Tetragonal AgZr2Sn from first principles

AgZr2Sn was built from MgZr2Sn (I4/mmm) by replacing Mg by Ag.

Method
The geometry is from r2SCAN (our DFT code, 500 eV cutoff) under symmetry constraints. Values from the hybrid HSE06 (our DFT code) follow a separate relaxation.

Computing times, on virtual CPUs of a shared AMD EPYC server
Method | k-points | One run
r2SCAN (our DFT code) | 12×12×12 | 71 s on 1 CPU
r2SCAN-L (VASP) | 12×12×12 | not given
r2SCAN+SOC (our DFT code) | 12×12×12 | 92 s on 2 CPUs
HSE06 (our DFT code) | 10×10×10 | 38 s on 8 CPUs
One run is the wall time to compute the 4-atom cell from scratch, at fixed geometry with those k-points, plus any analysis of its bands, orbitals and charges, which differs between methods.

The plasma energy is the unscreened one, from the bands' slopes on the Fermi surface, which was sampled on a fine grid of its own, and not on the k-mesh. It is not the plasmon's energy, which is shifted by transitions between bands. Among metals that have been measured, Drude fits to optical data mostly come within 10% of such values for simple and noble metals. They are up to about 40% lower for transition metals and their compounds, and lower still for strongly correlated ones. The mean over directions is a root mean square, and can be far from the value in any one direction: here the values in the basal plane and along c differ by a factor of up to 1.8. The resistivity is only the part that phonons cause in a perfect, ordered crystal, by the Boltzmann equation with harmonic phonons and no thermal expansion. In tests, half of 74 compounds measured 1.1 to 2 times r2SCAN's value, or 1.2 to 2.1 times PBEsol's, in part from their defects. A quarter measured more, carbides often several times as much, and a few about a third less than was computed. The mean over directions is the inverse of the mean conductivity, and is near a polycrystal's value. HSE06 tends to make a metal's bands too wide and its moments too large, so a GGA is often nearer to measurement.

Structure
The crystal is tetragonal (I4/mmm). Its primitive cell in JSON:
{"lattice_angstrom": [[-2.2341, 2.2341, 4.181], [2.2341, -2.2341, 4.181], [2.2341, 2.2341, -4.181]], "species": ["Ag", "Zr", "Zr", "Sn"], "fractional": [[0.0, 0.0, 0.0], [0.75, 0.25, 0.5], [0.25, 0.75, 0.5], [0.5, 0.5, 0.0]]}

Properties
Formation energy (eV/atom): r2SCAN gives −0.339, HSE06 gives −0.338
Volume per atom (Å³): r2SCAN gives 20.87, HSE06 gives 20.79
Resistivity from phonons at 300 K (mean over directions), in μΩ cm: r2SCAN gives 38.2
Drude plasma energy (mean over directions), in eV: r2SCAN gives 3.88

It has no band gap in r2SCAN, and the states at the Fermi level are mainly Zr d. It has none in HSE06 either.

Stability
At 0 K, r2SCAN finds no imaginary vibration in a supercell of 256 atoms.